Relaxed structures: Ca3Cu2O4Cl2

The amount of P in Ca3Cu2O4Cl2 was varied, by putting it in place of one O atom in cells of 22 and 11 atoms. In each cell the atoms and the lattice relaxed.

Ca3Cu2O4Cl2 (I4/mmm), relaxed in r2SCAN (VASP):
{"group": "I4/mmm", "cell": {"a": 3.847, "c": 21.432}, "sites": [["Ca", "2a", 0, 0, 0], ["Ca", "4e", 0, 0, 0.1468], ["Cl", "4e", 0, 0, 0.2989], ["Cu", "4e", 0, 0, 0.4295], ["O", "8g", 0, 0.5, 0.0743]]}

Ca3Cu2O4Cl2 (I4/mmm), relaxed in PBEsol (VASP):
{"group": "I4/mmm", "cell": {"a": 3.828, "c": 21.091}, "sites": [["Ca", "2a", 0, 0, 0], ["Ca", "4e", 0, 0, 0.1481], ["Cl", "4e", 0, 0, 0.2977], ["Cu", "4e", 0, 0, 0.4293], ["O", "8g", 0, 0.5, 0.0752]]}

P substituting for O in Ca3Cu2O4Cl2 (I4/mmm), 25% P, relaxed in r2SCAN (VASP):
11
Lattice="0 -3.6943 0 -4.0179 0 0 2.009 -1.8471 -12.4527" pbc="T T T"
Ca -2.009 -1.847 -12.144
O -2.009 -3.694 -10.558
Cu 0 -3.694 -10.541
O 0 -1.847 -10.231
Ca -2.009 -1.847 -8.974
Cl 0 -3.694 -7.576
Cl -2.009 -1.847 -5.445
Ca 0 -3.694 -4.67
P 0 -1.847 -2.385
Cu -2.009 -1.847 -1.43
O -2.009 -3.694 -0.762

P substituting for O in Ca3Cu2O4Cl2 (I4/mmm), 25% P, relaxed in PBEsol (VASP):
11
Lattice="0 -3.67 0 -3.9954 0 0 1.9977 -1.835 -12.3071" pbc="T T T"
Ca -1.998 -1.835 -12.008
O -1.998 -3.67 -10.435
Cu 0 -3.67 -10.423
O 0 -1.835 -10.094
Ca -1.998 -1.835 -8.857
Cl 0 -3.67 -7.475
Cl -1.998 -1.835 -5.389
Ca 0 -3.67 -4.629
P 0 -1.835 -2.369
Cu -1.998 -1.835 -1.405
O -1.998 -3.67 -0.758
